Relaxed structures: CuAg3V4O12

Biaxial strain was applied to CuAg3V4O12 in the (001) plane. Positive strain is tensile. The atoms and the rest of the lattice relaxed, so that the only stress is the imposed one.

CuAg3V4O12 (Immm), relaxed in PBEsol (VASP):
{"group": "Immm", "cell": {"a": 7.338, "b": 7.339, "c": 7.393}, "sites": [["Ag", "2a", 0, 0, 0], ["Ag", "2b", 0, 0.5, 0.5], ["Ag", "2c", 0, 0, 0.5], ["Cu", "2d", 0, 0.5, 0], ["O", "8l", 0, 0.2128, 0.2943], ["O", "8m", 0.2226, 0.5, 0.3019], ["O", "8n", 0.1895, 0.3055, 0], ["V", "8k", 0.25, 0.25, 0.25]]}

CuAg3V4O12 (Immm), -3% biaxial strain in the (001) plane, relaxed in PBEsol (VASP):
{"group": "Immm", "cell": {"a": 7.118, "b": 7.119, "c": 7.63}, "sites": [["Ag", "2a", 0, 0, 0], ["Ag", "2b", 0, 0.5, 0.5], ["Ag", "2c", 0, 0, 0.5], ["Cu", "2d", 0, 0.5, 0], ["O", "8l", 0, 0.201, 0.2888], ["O", "8m", 0.2077, 0.5, 0.2979], ["O", "8n", 0.1905, 0.3009, 0], ["V", "8k", 0.25, 0.25, 0.25]]}

CuAg3V4O12 (Immm), -1.5% biaxial strain in the (001) plane, relaxed in PBEsol (VASP):
{"group": "Immm", "cell": {"a": 7.228, "b": 7.229, "c": 7.504}, "sites": [["Ag", "2a", 0, 0, 0], ["Ag", "2b", 0, 0.5, 0.5], ["Ag", "2c", 0, 0, 0.5], ["Cu", "2d", 0, 0.5, 0], ["O", "8l", 0, 0.2074, 0.2918], ["O", "8m", 0.2156, 0.5, 0.3003], ["O", "8n", 0.1899, 0.3035, 0], ["V", "8k", 0.25, 0.25, 0.25]]}

CuAg3V4O12 (Immm), +1.5% biaxial strain in the (001) plane, relaxed in PBEsol (VASP):
{"group": "Immm", "cell": {"a": 7.298, "b": 7.449, "c": 7.449}, "sites": [["Ag", "2a", 0, 0, 0], ["Ag", "2b", 0, 0.5, 0.5], ["Ag", "2d", 0, 0.5, 0], ["Cu", "2c", 0, 0, 0.5], ["O", "8l", 0, 0.1894, 0.3068], ["O", "8m", 0.2036, 0.5, 0.2832], ["O", "8n", 0.1971, 0.2717, 0], ["V", "8k", 0.25, 0.25, 0.25]]}

CuAg3V4O12 (Immm), +3% biaxial strain in the (001) plane, relaxed in PBEsol (VASP):
{"group": "Immm", "cell": {"a": 7.216, "b": 7.559, "c": 7.559}, "sites": [["Ag", "2a", 0, 0, 0], ["Ag", "2b", 0, 0.5, 0.5], ["Ag", "2d", 0, 0.5, 0], ["Cu", "2c", 0, 0, 0.5], ["O", "8l", 0, 0.1892, 0.3077], ["O", "8m", 0.2017, 0.5, 0.2797], ["O", "8n", 0.1965, 0.2663, 0], ["V", "8k", 0.25, 0.25, 0.25]]}

CuAg3V4O12 (Immm), +3% biaxial strain in the (001) plane, other dimensions held, relaxed in PBEsol (VASP):
{"group": "Immm", "cell": {"a": 7.392, "b": 7.559, "c": 7.559}, "sites": [["Ag", "2a", 0, 0, 0], ["Ag", "2b", 0, 0.5, 0.5], ["Ag", "2d", 0, 0.5, 0], ["Cu", "2c", 0, 0, 0.5], ["O", "8l", 0, 0.1909, 0.3056], ["O", "8m", 0.2045, 0.5, 0.2811], ["O", "8n", 0.1989, 0.2701, 0], ["V", "8k", 0.25, 0.25, 0.25]]}
